Relaxed structures: Ti2WSi6

One point defect at a time was put into Ti2WSi6: W vacancy; Ti-on-W antisite. The perfect cell has 36 atoms. Its lattice was held, and the atoms relaxed.

A neutral W vacancy in Ti2WSi6 (C222), 36-atom cell, relaxed in PBEsol (GPAW):
{"group": "F222", "cell": {"a": 9.353, "b": 12.965, "c": 16.187}, "sites": [["Si", "8g", 0, 0, 0.167], ["Si", "8g", 0, 0, 0.3351], ["Si", "16k", 0.1179, 0.1655, 0.7907], ["Si", "16k", 0.1181, 0.1667, 0.2918], ["Si", "16k", 0.1197, 0.1629, 0.4616], ["Si", "16k", 0.1319, 0.1675, 0.961], ["Si", "16k", 0.2485, 0.0014, 0.5825], ["Ti", "16k", 0.1279, 0.1683, 0.6262], ["Ti", "16k", 0.1299, 0.1654, 0.1246], ["W", "4a", 0, 0, 0], ["W", "8i", 0.25, 0.001, 0.25]]}

A neutral Ti-on-W antisite in Ti2WSi6 (C222), 36-atom cell, relaxed in PBEsol (GPAW):
{"group": "F222", "cell": {"a": 9.353, "b": 12.965, "c": 16.187}, "sites": [["Si", "8g", 0, 0, 0.1671], ["Si", "8g", 0, 0, 0.3334], ["Si", "16k", 0.1188, 0.1672, 0.2905], ["Si", "16k", 0.1188, 0.1665, 0.7905], ["Si", "16k", 0.1284, 0.1673, 0.4596], ["Si", "16k", 0.1311, 0.1672, 0.9598], ["Si", "16k", 0.2483, 0.0001, 0.4179], ["Ti", "4b", 0, 0, 0.5], ["Ti", "16k", 0.1251, 0.1665, 0.6251], ["Ti", "16k", 0.1253, 0.1662, 0.1251], ["W", "4a", 0, 0, 0], ["W", "8i", 0.25, 0.0004, 0.25]]}
